Relaxed structures: In2Ga3AlSb6

In In2Ga3AlSb6, one Sb atom in 12 (site 1 of 3) was replaced by Si or Ge. All runs used one cell of 24 atoms, in which the atoms and the lattice relaxed.

In2Ga3AlSb6 (P-4m2), relaxed in r2SCAN (our DFT code):
{"group": "P-4m2", "cell": {"a": 4.44, "c": 18.868}, "sites": [["Al", "1b", 0.5, 0.5, 0], ["Ga", "1d", 0, 0, 0.5], ["Ga", "2e", 0, 0, 0.1601], ["In", "2f", 0.5, 0.5, 0.33], ["Sb", "2g", 0, 0.5, 0.0802], ["Sb", "2g", 0, 0.5, 0.4208], ["Sb", "2g", 0, 0.5, 0.7609]]}

In2Ga3AlSb6 (P-4m2), relaxed in PBEsol (our DFT code):
{"group": "P-4m2", "cell": {"a": 4.426, "c": 18.775}, "sites": [["Al", "1b", 0.5, 0.5, 0], ["Ga", "1d", 0, 0, 0.5], ["Ga", "2e", 0, 0, 0.1603], ["In", "2f", 0.5, 0.5, 0.33], ["Sb", "2g", 0, 0.5, 0.0805], ["Sb", "2g", 0, 0.5, 0.4208], ["Sb", "2g", 0, 0.5, 0.7607]]}

In2Ga3AlSb6 (P-4m2), relaxed in BEEF-vdW (VASP):
{"group": "P-4m2", "cell": {"a": 4.528, "c": 19.22}, "sites": [["Al", "1b", 0.5, 0.5, 0], ["Ga", "1d", 0, 0, 0.5], ["Ga", "2e", 0, 0, 0.1594], ["In", "2f", 0.5, 0.5, 0.3295], ["Sb", "2g", 0, 0.5, 0.0793], ["Sb", "2g", 0, 0.5, 0.4205], ["Sb", "2g", 0, 0.5, 0.7614]]}

In2Ga3AlSb6 (P-4m2), relaxed in r2SCAN+SOC (our DFT code):
{"group": "P-4m2", "cell": {"a": 4.44, "c": 18.869}, "sites": [["Al", "1b", 0.5, 0.5, 0], ["Ga", "1d", 0, 0, 0.5], ["Ga", "2e", 0, 0, 0.1601], ["In", "2f", 0.5, 0.5, 0.33], ["Sb", "2g", 0, 0.5, 0.0802], ["Sb", "2g", 0, 0.5, 0.4208], ["Sb", "2g", 0, 0.5, 0.7609]]}

Si substituting for Sb (site 1 of 3) in In2Ga3AlSb6 (P-4m2), 1 in 12, relaxed in r2SCAN (our DFT code):
24
Lattice="-4.4117 4.406 0 -4.4117 -4.406 0 4.4117 0 18.7269" pbc="T T T"
Sb -6.618 0 1.4
Sb -2.206 0 1.4
Ga -4.412 -0.02 2.909
Ga 0 0.02 2.909
Sb -4.412 -2.203 4.439
Sb -4.412 2.203 4.4
In -2.191 -2.203 6.149
In -2.221 2.203 6.149
Sb -6.617 0 7.881
Sb -2.206 0 7.881
Ga -4.412 -0.016 9.386
Ga 0 0.016 9.386
Sb 0 -2.203 10.866
Sb 0 2.203 10.914
In -2.178 -2.203 12.632
In -2.233 2.203 12.632
Sb -2.206 0 14.361
Sb 2.206 0 14.361
Ga -4.412 -0.157 15.889
Ga 0 0.157 15.889
Sb 0 -2.203 17.217
Si 0 2.203 17.238
Al -2.082 2.203 18.581
Al 2.082 2.203 18.581

Si substituting for Sb (site 1 of 3) in In2Ga3AlSb6 (P-4m2), 1 in 12, relaxed in PBEsol (our DFT code):
24
Lattice="-4.3975 4.3907 0 -4.3975 -4.3907 0 4.3975 0 18.602" pbc="T T T"
Sb -6.596 0 1.391
Sb -2.199 0 1.391
Ga -4.398 -0.022 2.89
Ga 0 0.022 2.89
Sb -4.398 -2.195 4.414
Sb -4.398 2.195 4.369
In -2.181 -2.195 6.108
In -2.217 2.195 6.108
Sb -6.596 0 7.828
Sb -2.199 0 7.828
Ga -4.398 -0.018 9.324
Ga 0 0.018 9.324
Sb 0 -2.195 10.794
Sb 0 2.195 10.848
In -2.17 -2.195 12.549
In -2.228 2.195 12.549
Sb -2.199 0 14.267
Sb 2.199 0 14.267
Ga -4.398 -0.155 15.782
Ga 0 0.155 15.782
Sb 0 -2.195 17.098
Si 0 2.195 17.118
Al -2.075 2.195 18.454
Al 2.075 2.195 18.454

Si substituting for Sb (site 1 of 3) in In2Ga3AlSb6 (P-4m2), 1 in 12, relaxed in BEEF-vdW (VASP):
24
Lattice="-4.4933 4.4895 0 -4.4933 -4.4895 0 4.4933 0 19.0402" pbc="T T T"
Sb -6.74 0 1.397
Sb -2.247 0 1.397
Ga -4.493 -0.02 2.939
Ga 0 0.02 2.939
Sb -4.493 -2.245 4.501
Sb -4.493 2.245 4.459
In -2.23 -2.245 6.243
In -2.263 2.245 6.243
Sb -6.74 0 8.006
Sb -2.247 0 8.006
Ga -4.493 -0.024 9.545
Ga 0 0.024 9.545
Sb 0 -2.245 11.049
Sb 0 2.245 11.115
In -2.21 -2.245 12.856
In -2.283 2.245 12.856
Sb -2.247 0 14.617
Sb 2.247 0 14.617
Ga -4.493 -0.175 16.175
Ga 0 0.175 16.175
Sb 0 -2.245 17.516
Si 0 2.245 17.557
Al -2.116 2.245 18.885
Al 2.116 2.245 18.885

Si substituting for Sb (site 1 of 3) in In2Ga3AlSb6 (P-4m2), 1 in 12, relaxed in r2SCAN+SOC (our DFT code):
24
Lattice="-4.4137 4.4074 0 -4.4137 -4.4074 0 4.4137 0 18.7052" pbc="T T T"
Sb -6.621 0 1.397
Sb -2.207 0 1.397
Ga -4.414 -0.02 2.903
Ga 0 0.02 2.903
Sb -4.414 -2.204 4.432
Sb -4.414 2.204 4.393
In -2.192 -2.204 6.141
In -2.222 2.204 6.141
Sb -6.621 0 7.871
Sb -2.207 0 7.871
Ga -4.414 -0.015 9.376
Ga 0 0.015 9.376
Sb 0 -2.204 10.856
Sb 0 2.204 10.903
In -2.18 -2.204 12.62
In -2.234 2.204 12.62
Sb -2.207 0 14.347
Sb 2.207 0 14.347
Ga -4.414 -0.157 15.873
Ga 0 0.157 15.873
Sb 0 -2.204 17.198
Si 0 2.204 17.219
Al -2.083 2.204 18.556
Al 2.083 2.204 18.556

Ge substituting for Sb (site 1 of 3) in In2Ga3AlSb6 (P-4m2), 1 in 12, relaxed in r2SCAN (our DFT code):
24
Lattice="-4.4176 4.4134 0 -4.4176 -4.4134 0 4.4176 0 18.7376" pbc="T T T"
Sb -6.626 0 1.413
Sb -2.209 0 1.413
Ga -4.418 -0.015 2.921
Ga 0 0.015 2.921
Sb -4.418 -2.207 4.443
Sb -4.418 2.207 4.413
In -2.197 -2.207 6.156
In -2.22 2.207 6.156
Sb -6.626 0 7.884
Sb -2.209 0 7.884
Ga -4.418 -0.012 9.387
Ga 0 0.012 9.387
Sb 0 -2.207 10.87
Sb 0 2.207 10.909
In -2.187 -2.207 12.629
In -2.231 2.207 12.629
Sb -2.209 0 14.356
Sb 2.209 0 14.356
Ga -4.418 -0.138 15.88
Ga 0 0.138 15.88
Sb 0 -2.207 17.224
Ge 0 2.207 17.262
Al -2.106 2.207 18.608
Al 2.106 2.207 18.608

Ge substituting for Sb (site 1 of 3) in In2Ga3AlSb6 (P-4m2), 1 in 12, relaxed in PBEsol (our DFT code):
24
Lattice="-4.4042 4.3982 0 -4.4042 -4.3982 0 4.4042 0 18.6156" pbc="T T T"
Sb -6.606 0 1.405
Sb -2.202 0 1.405
Ga -4.404 -0.016 2.903
Ga 0 0.016 2.903
Sb -4.404 -2.199 4.419
Sb -4.404 2.199 4.385
In -2.189 -2.199 6.116
In -2.215 2.199 6.116
Sb -6.606 0 7.833
Sb -2.202 0 7.833
Ga -4.404 -0.014 9.327
Ga 0 0.014 9.327
Sb 0 -2.199 10.8
Sb 0 2.199 10.842
In -2.179 -2.199 12.546
In -2.225 2.199 12.546
Sb -2.202 0 14.262
Sb 2.202 0 14.262
Ga -4.404 -0.135 15.774
Ga 0 0.135 15.774
Sb 0 -2.199 17.107
Ge 0 2.199 17.145
Al -2.101 2.199 18.485
Al 2.101 2.199 18.485

Ge substituting for Sb (site 1 of 3) in In2Ga3AlSb6 (P-4m2), 1 in 12, relaxed in BEEF-vdW (VASP):
24
Lattice="-4.5109 4.5054 0 -4.5109 -4.5054 0 4.5109 0 19.0661" pbc="T T T"
Sb -6.766 0 1.417
Sb -2.255 0 1.417
Ga -4.511 -0.012 2.959
Ga 0 0.012 2.959
Sb -4.511 -2.253 4.509
Sb -4.511 2.253 4.483
In -2.245 -2.253 6.258
In -2.266 2.253 6.258
Sb -6.766 0 8.016
Sb -2.255 0 8.016
Ga -4.511 -0.016 9.552
Ga 0 0.016 9.552
Sb 0 -2.253 11.064
Sb 0 2.253 11.109
In -2.23 -2.253 12.855
In -2.281 2.253 12.855
Sb -2.255 0 14.617
Sb 2.255 0 14.617
Ga -4.511 -0.141 16.171
Ga 0 0.141 16.171
Sb 0 -2.253 17.539
Ge 0 2.253 17.591
Al -2.158 2.253 18.936
Al 2.158 2.253 18.936

Ge substituting for Sb (site 1 of 3) in In2Ga3AlSb6 (P-4m2), 1 in 12, relaxed in r2SCAN+SOC (our DFT code):
24
Lattice="-4.42 4.4143 0 -4.42 -4.4143 0 4.42 0 18.7163" pbc="T T T"
Sb -6.63 0 1.409
Sb -2.21 0 1.409
Ga -4.42 -0.015 2.914
Ga 0 0.015 2.914
Sb -4.42 -2.207 4.436
Sb -4.42 2.207 4.407
In -2.199 -2.207 6.147
In -2.221 2.207 6.147
Sb -6.63 0 7.874
Sb -2.21 0 7.874
Ga -4.42 -0.012 9.378
Ga 0 0.012 9.378
Sb 0 -2.207 10.861
Sb 0 2.207 10.898
In -2.188 -2.207 12.617
In -2.232 2.207 12.617
Sb -2.21 0 14.342
Sb 2.21 0 14.342
Ga -4.42 -0.137 15.865
Ga 0 0.137 15.865
Sb 0 -2.207 17.206
Ge 0 2.207 17.244
Al -2.106 2.207 18.584
Al 2.106 2.207 18.584
